Relaxed structures: Ca2La2Ir

In Ca2La2Ir, one Ir atom in 6 was replaced by Rh, Ag or Pt. All runs used one cell of 30 atoms, in which the atoms and the lattice relaxed.

Ca2La2Ir (P2/m), relaxed in r2SCAN:
{"group": "P2/m", "cell": {"a": 5.61, "b": 5.61, "c": 5.885, "beta": 90.01}, "sites": [["Ca", "1a", 0, 0, 0], ["Ca", "1e", 0.5, 0.5, 0], ["Ir", "1c", 0, 0, 0.5], ["La", "1f", 0, 0.5, 0.5], ["La", "1g", 0.5, 0, 0.5]]}

Ca2La2Ir (P2/m), relaxed in PBEsol:
{"group": "P2/m", "cell": {"a": 5.551, "b": 5.552, "c": 5.765, "beta": 90.03}, "sites": [["Ca", "1a", 0, 0, 0], ["Ca", "1e", 0.5, 0.5, 0], ["Ir", "1c", 0, 0, 0.5], ["La", "1f", 0, 0.5, 0.5], ["La", "1g", 0.5, 0, 0.5]]}

Ca2La2Ir (P2/m), relaxed in HSE06:
{"group": "P2/m", "cell": {"a": 5.62, "b": 5.619, "c": 5.891, "beta": 90.01}, "sites": [["Ca", "1a", 0, 0, 0], ["Ca", "1e", 0.5, 0.5, 0], ["Ir", "1c", 0, 0, 0.5], ["La", "1f", 0, 0.5, 0.5], ["La", "1g", 0.5, 0, 0.5]]}

Rh substituting for Ir in Ca2La2Ir (P2/m), 1 in 6, relaxed in r2SCAN:
{"group": "C2/m", "cell": {"a": 16.263, "b": 11.211, "c": 13.046, "beta": 110.98}, "sites": [["Ca", "4f", 0.25, 0.25, 0.5], ["Ca", "4i", 0.0837, 0.5, 0.3336], ["Ca", "4i", 0.0837, 0, 0.3329], ["Ca", "4i", 0.2498, 0, 0.9997], ["Ca", "8j", 0.083, 0.2498, 0.833], ["Ir", "2d", 0, 0.5, 0.5], ["Ir", "4i", 0.1669, 0, 0.1667], ["Ir", "4i", 0.1676, 0.5, 0.1676], ["La", "2a", 0, 0, 0], ["La", "2b", 0, 0.5, 0], ["La", "4h", 0, 0.2503, 0.5], ["La", "4i", 0.1665, 0.5, "2/3"], ["La", "4i", 0.1667, 0, 0.6667], ["La", "8j", 0.1668, 0.2501, 0.1666], ["Rh", "2c", 0, 0, 0.5]]}

Rh substituting for Ir in Ca2La2Ir (P2/m), 1 in 6, relaxed in PBEsol:
{"group": "C2/m", "cell": {"a": 16.007, "b": 11.092, "c": 12.799, "beta": 110.47}, "sites": [["Ca", "4f", 0.25, 0.25, 0.5], ["Ca", "4i", 0.0836, 0, 0.3331], ["Ca", "4i", 0.0837, 0.5, 0.3336], ["Ca", "4i", 0.2498, 0, 0.9997], ["Ca", "8j", 0.083, 0.2498, 0.833], ["Ir", "2d", 0, 0.5, 0.5], ["Ir", "4i", 0.1668, 0, 0.1668], ["Ir", "4i", 0.1677, 0.5, 0.1676], ["La", "2a", 0, 0, 0], ["La", "2b", 0, 0.5, 0], ["La", "4h", 0, 0.25, 0.5], ["La", "4i", 0.1664, 0.5, 0.6666], ["La", "4i", 0.1664, 0, 0.6665], ["La", "8j", 0.167, 0.2501, 0.1668], ["Rh", "2c", 0, 0, 0.5]]}

Rh substituting for Ir in Ca2La2Ir (P2/m), 1 in 6, relaxed in HSE06:
{"group": "C2/m", "cell": {"a": 16.282, "b": 11.23, "c": 13.062, "beta": 110.92}, "sites": [["Ca", "4f", 0.25, 0.25, 0.5], ["Ca", "4i", 0.0836, 0, 0.333], ["Ca", "4i", 0.0836, 0.5, 0.3335], ["Ca", "4i", 0.2498, 0, 0.9998], ["Ca", "8j", 0.083, 0.2498, 0.8329], ["Ir", "2d", 0, 0.5, 0.5], ["Ir", "4i", 0.1668, 0, 0.1667], ["Ir", "4i", 0.1675, 0.5, 0.1675], ["La", "2a", 0, 0, 0], ["La", "2b", 0, 0.5, 0], ["La", "4h", 0, 0.2507, 0.5], ["La", "4i", 0.1666, 0.5, 0.6665], ["La", "4i", 0.167, 0, 0.667], ["La", "8j", 0.1668, 0.2501, 0.1667], ["Rh", "2c", 0, 0, 0.5]]}

Ag substituting for Ir in Ca2La2Ir (P2/m), 1 in 6, relaxed in r2SCAN:
{"group": "C2/m", "cell": {"a": 16.377, "b": 11.321, "c": 13.108, "beta": 110.64}, "sites": [["Ag", "2c", 0, 0, 0.5], ["Ca", "4f", 0.25, 0.25, 0.5], ["Ca", "4i", 0.0821, 0.5, 0.3316], ["Ca", "4i", 0.0851, 0, 0.3283], ["Ca", "4i", 0.249, 0.5, 0.9993], ["Ca", "8j", 0.0834, 0.2487, 0.8314], ["Ir", "2d", 0, 0.5, 0.5], ["Ir", "4i", 0.1647, 0.5, 0.1646], ["Ir", "4i", 0.1667, 0, 0.1649], ["La", "2a", 0, 0, 0], ["La", "2b", 0, 0.5, 0], ["La", "4h", 0, 0.2637, 0.5], ["La", "4i", 0.1694, 0.5, 0.6688], ["La", "4i", 0.1781, 0, 0.6783], ["La", "8j", 0.1643, 0.2483, 0.1643]]}

Ag substituting for Ir in Ca2La2Ir (P2/m), 1 in 6, relaxed in PBEsol:
{"group": "C2/m", "cell": {"a": 16.112, "b": 11.188, "c": 12.861, "beta": 110.22}, "sites": [["Ag", "2c", 0, 0, 0.5], ["Ca", "4f", 0.25, 0.25, 0.5], ["Ca", "4i", 0.0824, 0.5, 0.3319], ["Ca", "4i", 0.0852, 0, 0.3286], ["Ca", "4i", 0.2492, 0.5, 0.9996], ["Ca", "8j", 0.0834, 0.2491, 0.8316], ["Ir", "2d", 0, 0.5, 0.5], ["Ir", "4i", 0.1646, 0.5, 0.1647], ["Ir", "4i", 0.1669, 0, 0.165], ["La", "2a", 0, 0, 0], ["La", "2b", 0, 0.5, 0], ["La", "4h", 0, 0.2618, 0.5], ["La", "4i", 0.1685, 0.5, 0.6683], ["La", "4i", 0.1765, 0, 0.6766], ["La", "8j", 0.1648, 0.2488, 0.1646]]}

Ag substituting for Ir in Ca2La2Ir (P2/m), 1 in 6, relaxed in HSE06:
{"group": "C2/m", "cell": {"a": 16.409, "b": 11.352, "c": 13.129, "beta": 110.56}, "sites": [["Ag", "2c", 0, 0, 0.5], ["Ca", "4f", 0.25, 0.25, 0.5], ["Ca", "4i", 0.0819, 0.5, 0.3315], ["Ca", "4i", 0.0852, 0, 0.3275], ["Ca", "4i", 0.2489, 0.5, 0.9993], ["Ca", "8j", 0.0835, 0.2488, 0.8314], ["Ir", "2d", 0, 0.5, 0.5], ["Ir", "4i", 0.1647, 0.5, 0.1645], ["Ir", "4i", 0.1668, 0, 0.1647], ["La", "2a", 0, 0, 0], ["La", "2b", 0, 0.5, 0], ["La", "4h", 0, 0.265, 0.5], ["La", "4i", 0.1698, 0.5, 0.6687], ["La", "4i", 0.1791, 0, 0.6796], ["La", "8j", 0.1639, 0.2482, 0.1647]]}

Pt substituting for Ir in Ca2La2Ir (P2/m), 1 in 6, relaxed in r2SCAN:
{"group": "C2/m", "cell": {"a": 16.297, "b": 11.248, "c": 13.062, "beta": 110.86}, "sites": [["Ca", "4f", 0.25, 0.25, 0.5], ["Ca", "4i", 0.0831, 0.5, 0.3328], ["Ca", "4i", 0.0834, 0, 0.332], ["Ca", "4i", 0.2499, 0, 0], ["Ca", "8j", 0.0837, 0.2504, 0.8332], ["Ir", "2d", 0, 0.5, 0.5], ["Ir", "4i", 0.1663, 0.5, 0.1661], ["Ir", "4i", 0.1665, 0, 0.1664], ["La", "2a", 0, 0, 0], ["La", "2b", 0, 0.5, 0], ["La", "4h", 0, 0.2552, 0.5], ["La", "4i", 0.1678, 0.5, 0.6671], ["La", "4i", 0.1708, 0, 0.6711], ["La", "8j", 0.1659, 0.2494, 0.1663], ["Pt", "2c", 0, 0, 0.5]]}

Pt substituting for Ir in Ca2La2Ir (P2/m), 1 in 6, relaxed in PBEsol:
{"group": "C2/m", "cell": {"a": 16.04, "b": 11.127, "c": 12.814, "beta": 110.36}, "sites": [["Ca", "4f", 0.25, 0.25, 0.5], ["Ca", "4i", 0.0831, 0.5, 0.3328], ["Ca", "4i", 0.0835, 0, 0.3319], ["Ca", "4i", 0.2499, 0, 0], ["Ca", "8j", 0.0837, 0.2504, 0.8331], ["Ir", "2d", 0, 0.5, 0.5], ["Ir", "4i", 0.1662, 0.5, 0.166], ["Ir", "4i", 0.1666, 0, 0.1664], ["La", "2a", 0, 0, 0], ["La", "2b", 0, 0.5, 0], ["La", "4h", 0, 0.2545, 0.5], ["La", "4i", 0.1675, 0.5, 0.6669], ["La", "4i", 0.1703, 0, 0.6704], ["La", "8j", 0.166, 0.2496, 0.1663], ["Pt", "2c", 0, 0, 0.5]]}

Pt substituting for Ir in Ca2La2Ir (P2/m), 1 in 6, relaxed in HSE06:
{"group": "C2/m", "cell": {"a": 16.319, "b": 11.267, "c": 13.078, "beta": 110.82}, "sites": [["Ca", "4f", 0.25, 0.25, 0.5], ["Ca", "4i", 0.0831, 0.5, 0.3328], ["Ca", "4i", 0.0835, 0, 0.3317], ["Ca", "4i", 0.2499, 0, 0], ["Ca", "8j", 0.0836, 0.2504, 0.8333], ["Ir", "2d", 0, 0.5, 0.5], ["Ir", "4i", 0.1664, 0.5, 0.1663], ["Ir", "4i", 0.1665, 0, 0.1663], ["La", "2a", 0, 0, 0], ["La", "2b", 0, 0.5, 0], ["La", "4h", 0, 0.2556, 0.5], ["La", "4i", 0.1677, 0.5, 0.6672], ["La", "4i", 0.171, 0, 0.6715], ["La", "8j", 0.1658, 0.2494, 0.1665], ["Pt", "2c", 0, 0, 0.5]]}
